Relaxed structures: MgRh2In

Films of MgRh2In with (110) faces were cut to different thicknesses. Each has the bulk's composition, and bare surfaces. The in-plane lattice was held at the bulk's, and all atoms relaxed.

The (110) surface of MgRh2In (Fm-3m), 4.4 Å film, relaxed in r2SCAN (VASP):
8
Lattice="4.4527 0 0 0 6.2971 0 0 0 15.2165" pbc="T T F"
In 2.226 0 6.272
Mg 2.226 3.149 6.279
Rh 0 1.502 6.759
Rh 0 4.795 6.759
Rh 2.226 1.646 8.457
Rh 2.226 4.651 8.457
Mg 0 0 8.938
In 0 3.149 8.945

The (110) surface of MgRh2In (Fm-3m), 4.4 Å film, relaxed in PBEsol (VASP):
8
Lattice="4.433 0 0 0 6.2692 0 0 0 15.2165" pbc="T T F"
In 2.216 0 6.243
Mg 2.216 3.135 6.212
Rh 0 1.476 6.81
Rh 0 4.793 6.81
Rh 2.216 1.658 8.406
Rh 2.216 4.611 8.406
Mg 0 0 9.005
In 0 3.135 8.973

The (110) surface of MgRh2In (Fm-3m), 6.6 Å film, relaxed in r2SCAN (VASP):
12
Lattice="4.4527 0 0 0 6.2971 0 0 0 17.433" pbc="T T F"
In 2.226 0 6.376
Mg 2.226 3.149 6.453
Rh 0 1.531 6.619
Rh 0 4.766 6.619
Mg 0 0 8.716
Rh 2.226 1.559 8.716
In 0 3.149 8.716
Rh 2.226 4.738 8.716
Rh 0 1.531 10.814
Rh 0 4.766 10.814
Mg 2.226 3.149 10.98
In 2.226 0 11.057

The (110) surface of MgRh2In (Fm-3m), 6.6 Å film, relaxed in PBEsol (VASP):
12
Lattice="4.433 0 0 0 6.2692 0 0 0 17.433" pbc="T T F"
In 2.216 0 6.397
Mg 2.216 3.135 6.429
Rh 0 1.523 6.629
Rh 0 4.746 6.629
Mg 0 0 8.716
Rh 2.216 1.563 8.716
In 0 3.135 8.716
Rh 2.216 4.706 8.716
Rh 0 1.523 10.804
Rh 0 4.746 10.804
In 2.216 0 11.036
Mg 2.216 3.135 11.004

The (110) surface of MgRh2In (Fm-3m), 8.9 Å film, relaxed in r2SCAN (VASP):
16
Lattice="4.4527 0 0 0 6.2971 0 0 0 19.6495" pbc="T T F"
In 2.226 0 6.358
Mg 2.226 3.149 6.417
Rh 0 1.529 6.638
Rh 0 4.768 6.638
Rh 2.226 1.571 8.666
Rh 2.226 4.726 8.666
Mg 0 0 8.775
In 0 3.149 8.763
In 2.226 0 10.886
Mg 2.226 3.149 10.875
Rh 0 1.578 10.984
Rh 0 4.719 10.984
Rh 2.226 1.62 13.012
Rh 2.226 4.678 13.012
Mg 0 0 13.233
In 0 3.149 13.292

The (110) surface of MgRh2In (Fm-3m), 8.9 Å film, relaxed in PBEsol (VASP):
16
Lattice="4.433 0 0 0 6.2692 0 0 0 19.6495" pbc="T T F"
In 2.216 0 6.359
Mg 2.216 3.135 6.385
Rh 0 1.515 6.668
Rh 0 4.754 6.668
Rh 2.216 1.567 8.651
Rh 2.216 4.702 8.651
Mg 0 0 8.799
In 0 3.135 8.78
In 2.216 0 10.869
Mg 2.216 3.135 10.85
Rh 0 1.567 10.999
Rh 0 4.702 10.999
Rh 2.216 1.62 12.982
Rh 2.216 4.65 12.982
Mg 0 0 13.264
In 0 3.135 13.291
